Relaxed structures: MnCuZn6

Biaxial strain was applied to MnCuZn6 in the (001) plane. Positive strain is tensile. The atoms and the rest of the lattice relaxed, so that the only stress is the imposed one.

MnCuZn6 (P4/mmm), spin-polarized, relaxed in PBEsol (VASP):
{"group": "P4/mmm", "cell": {"a": 3.881, "c": 6.998}, "sites": [["Cu", "1b", 0, 0, 0.5], ["Mn", "1a", 0, 0, 0], ["Zn", "1c", 0.5, 0.5, 0], ["Zn", "1d", 0.5, 0.5, 0.5], ["Zn", "4i", 0, 0.5, 0.2525]]}

MnCuZn6 (P4/mmm), +1% biaxial strain in the (001) plane, spin-polarized, relaxed in PBEsol (VASP):
{"group": "P4/mmm", "cell": {"a": 3.919, "c": 6.901}, "sites": [["Cu", "1b", 0, 0, 0.5], ["Mn", "1a", 0, 0, 0], ["Zn", "1c", 0.5, 0.5, 0], ["Zn", "1d", 0.5, 0.5, 0.5], ["Zn", "4i", 0, 0.5, 0.2527]]}

MnCuZn6 (P4/mmm), +2% biaxial strain in the (001) plane, spin-polarized, relaxed in PBEsol (VASP):
{"group": "P4/mmm", "cell": {"a": 3.958, "c": 6.795}, "sites": [["Cu", "1b", 0, 0, 0.5], ["Mn", "1a", 0, 0, 0], ["Zn", "1c", 0.5, 0.5, 0], ["Zn", "1d", 0.5, 0.5, 0.5], ["Zn", "4i", 0, 0.5, 0.2527]]}

MnCuZn6 (P4/mmm), +3% biaxial strain in the (001) plane, spin-polarized, relaxed in PBEsol (VASP):
{"group": "P4/mmm", "cell": {"a": 3.997, "c": 6.692}, "sites": [["Cu", "1b", 0, 0, 0.5], ["Mn", "1a", 0, 0, 0], ["Zn", "1c", 0.5, 0.5, 0], ["Zn", "1d", 0.5, 0.5, 0.5], ["Zn", "4i", 0, 0.5, 0.2528]]}

MnCuZn6 (P4/mmm), +3% biaxial strain in the (001) plane, other dimensions held, spin-polarized, relaxed in PBEsol (VASP):
{"group": "P4/mmm", "cell": {"a": 3.997, "c": 7.0}, "sites": [["Cu", "1b", 0, 0, 0.5], ["Mn", "1a", 0, 0, 0], ["Zn", "1c", 0.5, 0.5, 0], ["Zn", "1d", 0.5, 0.5, 0.5], ["Zn", "4i", 0, 0.5, 0.2534]]}
